Crystal record: Ba2SrIn2P4 (C2/m)

This crystal was built from Ba2SrIn2As4 (C2/m) by replacing As by P.

We optimised the atoms and lattice with plane-wave HSE06 in VASP, keeping the symmetry. For comparison we relaxed it with r2SCAN (VASP) and the machine-learned potential MACE-MPA-0+D3(BJ).

Computing times, on virtual CPUs of a shared AMD EPYC server
Method | k-points | One run
HSE06 (VASP) | 3×2×3 | 11 min on 16 CPUs
r2SCAN (VASP) | 6×4×6 | 3.4 min on 8 CPUs
TASK (VASP) | 6×4×6 | 48 min on 2 CPUs
r2SCAN0 (VASP) | 3×2×3 | 2.7 min on 16 CPUs
MACE-MPA-0+D3(BJ) | n/a | under 1 s on 1 CPU
One run is the wall time to compute the 9-atom cell from scratch, at fixed geometry with those k-points, plus any analysis of its bands, orbitals and charges, which differs between methods. Semilocal runs correct the energies, forces and stresses of HSE06 (VASP) for a coarse k-mesh, and a single run's time leaves them out.

The formation energy's elemental references include orthorhombic P. The HSE06 k-mesh is coarse, which can put its gap about 0.1 eV off.

The crystal is monoclinic (C2/m). Its primitive cell in POSCAR format:
Ba2SrIn2P4
1.0
-4.2311 0 0
0 -2.5212 7.3205
2.1155 8.2069 -0.0597
P Sr In Ba
4 1 2 2
Direct
0.2144 0.1978 0.4288
0.7856 0.8022 0.5712
0.4742 0.2644 0.9483
0.5258 0.7356 0.0517
0 0 0
0.3313 0.0136 0.6627
0.6687 0.9864 0.3373
0.1221 0.5459 0.2443
0.8779 0.4541 0.7557

Ba has 7 P at 3.27 to 3.50 Å.

Property | HSE06 | r2SCAN | MACE-MPA-0+D3(BJ)
Band gap (eV) | 1.14 | 0.74 | n/a
Formation energy (eV/atom) | −0.906 | −0.988 | −0.808
Volume per atom (Å³) | 28.17 | 28.36 | 27.61
Bulk modulus (GPa) | n/a | n/a | 47
Harmonic-mean electron mass (m_e) | n/a | 0.318 | n/a
Harmonic-mean hole mass (m_e) | n/a | 0.73 | n/a

In HSE06 the gap is nearly direct. r2SCAN0 typically makes a semiconductor's gap 0.7 eV too wide. The hybrid r2SCAN0 in the program VASP disagrees on the band gap, giving 1.95 eV. PBEsol in the program VASP disagrees on the band gap, giving 0.31 eV.

At 0 K, MACE-MPA-0+D3(BJ) finds no imaginary vibration in a supercell of 18 atoms.